Relaxed structures: Ba3SrSn2O8

In Ba3SrSn2O8, every Sn atom was replaced by Si, Ge or Pb. Each began in the structure of Ba3SrSn2O8, and the atoms and the lattice relaxed within its symmetry.

Ba3SrSi2O8 (Amm2), unstable to distortion according to a learned potential, relaxed in PBEsol (VASP):
{"group": "Amm2", "cell": {"a": 5.403, "b": 5.402, "c": 12.771}, "sites": [["Ba", "2a", 0, 0, 0.3525], ["Ba", "2b", 0.5, 0, 0.1472], ["Ba", "2b", 0.5, 0, 0.8545], ["O", "2a", 0, 0, 0.139], ["O", "2a", 0, 0, 0.8609], ["O", "2b", 0.5, 0, 0.3644], ["O", "2b", 0.5, 0, 0.6391], ["O", "8f", 0.2476, 0.2488, 0.5017], ["Si", "2a", 0, 0, 0.0003], ["Si", "2b", 0.5, 0, 0.5012], ["Sr", "2a", 0, 0, 0.6339]]}

Ba3SrSi2O8 (Amm2), unstable to distortion according to a learned potential, relaxed in r2SCAN (VASP):
{"group": "Amm2", "cell": {"a": 5.429, "b": 5.429, "c": 12.876}, "sites": [["Ba", "2a", 0, 0, 0.3525], ["Ba", "2b", 0.5, 0, 0.1472], ["Ba", "2b", 0.5, 0, 0.8545], ["O", "2a", 0, 0, 0.1373], ["O", "2a", 0, 0, 0.863], ["O", "2b", 0.5, 0, 0.3665], ["O", "2b", 0.5, 0, 0.6373], ["O", "8f", 0.2476, 0.249, 0.5018], ["Si", "2a", 0, 0, 0.0005], ["Si", "2b", 0.5, 0, 0.5013], ["Sr", "2a", 0, 0, 0.6327]]}

Ba3SrGe2O8 (Amm2), relaxed in PBEsol (VASP):
{"group": "Amm2", "cell": {"a": 5.58, "b": 5.579, "c": 12.79}, "sites": [["Ba", "2a", 0, 0, 0.3533], ["Ba", "2b", 0.5, 0, 0.1462], ["Ba", "2b", 0.5, 0, 0.8551], ["Ge", "2a", 0, 0, 0.9997], ["Ge", "2b", 0.5, 0, 0.501], ["O", "2a", 0, 0, 0.1472], ["O", "2a", 0, 0, 0.8502], ["O", "2b", 0.5, 0, 0.3549], ["O", "2b", 0.5, 0, 0.6477], ["O", "8f", 0.2468, 0.2478, 0.5021], ["Sr", "2a", 0, 0, 0.6363]]}

Ba3SrGe2O8 (Amm2), relaxed in r2SCAN (VASP):
{"group": "Amm2", "cell": {"a": 5.596, "b": 5.594, "c": 12.923}, "sites": [["Ba", "2a", 0, 0, 0.3532], ["Ba", "2b", 0.5, 0, 0.1464], ["Ba", "2b", 0.5, 0, 0.855], ["Ge", "2a", 0, 0, 0.9999], ["Ge", "2b", 0.5, 0, 0.5012], ["O", "2a", 0, 0, 0.1457], ["O", "2a", 0, 0, 0.8522], ["O", "2b", 0.5, 0, 0.3569], ["O", "2b", 0.5, 0, 0.646], ["O", "8f", 0.2469, 0.248, 0.5021], ["Sr", "2a", 0, 0, 0.6351]]}

Ba3SrPb2O8 (Amm2), unstable to distortion according to a learned potential, relaxed in PBEsol (VASP):
{"group": "Amm2", "cell": {"a": 6.082, "b": 6.08, "c": 12.984}, "sites": [["Ba", "2a", 0, 0, 0.354], ["Ba", "2b", 0.5, 0, 0.1446], ["Ba", "2b", 0.5, 0, 0.8546], ["O", "2a", 0, 0, 0.1639], ["O", "2a", 0, 0, 0.8299], ["O", "2b", 0.5, 0, 0.3356], ["O", "2b", 0.5, 0, 0.6658], ["O", "8f", 0.2452, 0.2456, 0.5032], ["Pb", "2a", 0, 0, 0.9981], ["Pb", "2b", 0.5, 0, 0.5008], ["Sr", "2a", 0, 0, 0.6401]]}

Ba3SrPb2O8 (Amm2), unstable to distortion according to a learned potential, relaxed in r2SCAN (VASP):
{"group": "Amm2", "cell": {"a": 6.098, "b": 6.098, "c": 13.119}, "sites": [["Ba", "2a", 0, 0, 0.3536], ["Ba", "2b", 0.5, 0, 0.1451], ["Ba", "2b", 0.5, 0, 0.8543], ["O", "2a", 0, 0, 0.1626], ["O", "2a", 0, 0, 0.8312], ["O", "2b", 0.5, 0, 0.3374], ["O", "2b", 0.5, 0, 0.6644], ["O", "8f", 0.2453, 0.2458, 0.5031], ["Pb", "2a", 0, 0, 0.9983], ["Pb", "2b", 0.5, 0, 0.501], ["Sr", "2a", 0, 0, 0.6399]]}

Ba3SrPb2O8 (Amm2), held on the lattice of Ba3SrSn2O8, relaxed in HSE06 (VASP):
{"group": "Amm2", "cell": {"a": 5.843, "b": 5.842, "c": 13.107}, "sites": [["Ba", "2a", 0, 0, 0.351], ["Ba", "2b", 0.5, 0, 0.1475], ["Ba", "2b", 0.5, 0, 0.8518], ["O", "2a", 0, 0, 0.1626], ["O", "2a", 0, 0, 0.8313], ["O", "2b", 0.5, 0, 0.3376], ["O", "2b", 0.5, 0, 0.6641], ["O", "8f", 0.2456, 0.2462, 0.5031], ["Pb", "2a", 0, 0, 0.9981], ["Pb", "2b", 0.5, 0, 0.5008], ["Sr", "2a", 0, 0, 0.6429]]}

Ba3SrPb2O8 (Amm2), held on the lattice of Ba3SrSn2O8, relaxed in PBEsol (VASP):
{"group": "Amm2", "cell": {"a": 5.844, "b": 5.843, "c": 13.017}, "sites": [["Ba", "2a", 0, 0, 0.3513], ["Ba", "2b", 0.5, 0, 0.1467], ["Ba", "2b", 0.5, 0, 0.8523], ["O", "2a", 0, 0, 0.1641], ["O", "2a", 0, 0, 0.829], ["O", "2b", 0.5, 0, 0.3353], ["O", "2b", 0.5, 0, 0.666], ["O", "8f", 0.2449, 0.2454, 0.5037], ["Pb", "2a", 0, 0, 0.9975], ["Pb", "2b", 0.5, 0, 0.5005], ["Sr", "2a", 0, 0, 0.6424]]}

Ba3SrPb2O8 (Amm2), held on the lattice of Ba3SrSn2O8, relaxed in r2SCAN (VASP):
{"group": "Amm2", "cell": {"a": 5.853, "b": 5.852, "c": 13.16}, "sites": [["Ba", "2a", 0, 0, 0.3509], ["Ba", "2b", 0.5, 0, 0.1475], ["Ba", "2b", 0.5, 0, 0.8518], ["O", "2a", 0, 0, 0.163], ["O", "2a", 0, 0, 0.8301], ["O", "2b", 0.5, 0, 0.3369], ["O", "2b", 0.5, 0, 0.6648], ["O", "8f", 0.2452, 0.2457, 0.5035], ["Pb", "2a", 0, 0, 0.9978], ["Pb", "2b", 0.5, 0, 0.5007], ["Sr", "2a", 0, 0, 0.6426]]}
